Relaxed structures: CdZnSSe

In CdZnSSe at 4 GPa, every Zn atom was replaced by Mg, Cu or Hg. Each began in the structure of CdZnSSe, and the atoms and the lattice relaxed at 4 GPa within its symmetry.

CdZnSSe (P3m1), at 4 GPa, relaxed in r2SCAN (VASP):
{"group": "P3m1", "cell": {"a": 3.954, "c": 6.69}, "sites": [["Cd", "1a", 0, 0, 0.979], ["S", "1a", 0, 0, 0.6076], ["Se", "1c", "2/3", "1/3", 0.152], ["Zn", "1c", "2/3", "1/3", 0.5114]]}

CdZnSSe (P3m1), at 4 GPa, relaxed in LAK (VASP):
{"group": "P3m1", "cell": {"a": 4.015, "c": 6.771}, "sites": [["Cd", "1a", 0, 0, 0.9801], ["S", "1a", 0, 0, 0.6075], ["Se", "1c", "2/3", "1/3", 0.1514], ["Zn", "1c", "2/3", "1/3", 0.511]]}

CdCuSSe (P3m1), at 4 GPa, relaxed in r2SCAN (VASP):
{"group": "P3m1", "cell": {"a": 3.782, "c": 6.792}, "sites": [["Cd", "1a", 0, 0, 0.9624], ["Cu", "1c", "2/3", "1/3", 0.5172], ["S", "1a", 0, 0, 0.6028], ["Se", "1c", "2/3", "1/3", 0.1675]]}

CdCuSSe (P3m1), at 4 GPa, relaxed in PBEsol (GPAW):
{"group": "P3m1", "cell": {"a": 3.742, "c": 6.75}, "sites": [["Cd", "1a", 0, 0, 0.9612], ["Cu", "1c", "2/3", "1/3", 0.5172], ["S", "1a", 0, 0, 0.6035], ["Se", "1c", "2/3", "1/3", 0.168]]}

CdHgSSe (P3m1), at 4 GPa, relaxed in r2SCAN (VASP):
{"group": "P3m1", "cell": {"a": 4.183, "c": 6.83}, "sites": [["Cd", "1a", 0, 0, 0.9905], ["Hg", "1c", "2/3", "1/3", 0.5101], ["S", "1a", 0, 0, 0.624], ["Se", "1c", "2/3", "1/3", 0.1255]]}

CdHgSSe (P3m1), at 4 GPa, relaxed in PBEsol (GPAW):
{"group": "P3m1", "cell": {"a": 4.146, "c": 6.768}, "sites": [["Cd", "1a", 0, 0, 0.9902], ["Hg", "1c", "2/3", "1/3", 0.5104], ["S", "1a", 0, 0, 0.6246], ["Se", "1c", "2/3", "1/3", 0.1248]]}

CdHgSSe (P3m1), at 4 GPa, relaxed in LAK (VASP):
{"group": "P3m1", "cell": {"a": 4.245, "c": 6.95}, "sites": [["Cd", "1a", 0, 0, 0.9906], ["Hg", "1c", "2/3", "1/3", 0.5081], ["S", "1a", 0, 0, 0.6259], ["Se", "1c", "2/3", "1/3", 0.1254]]}
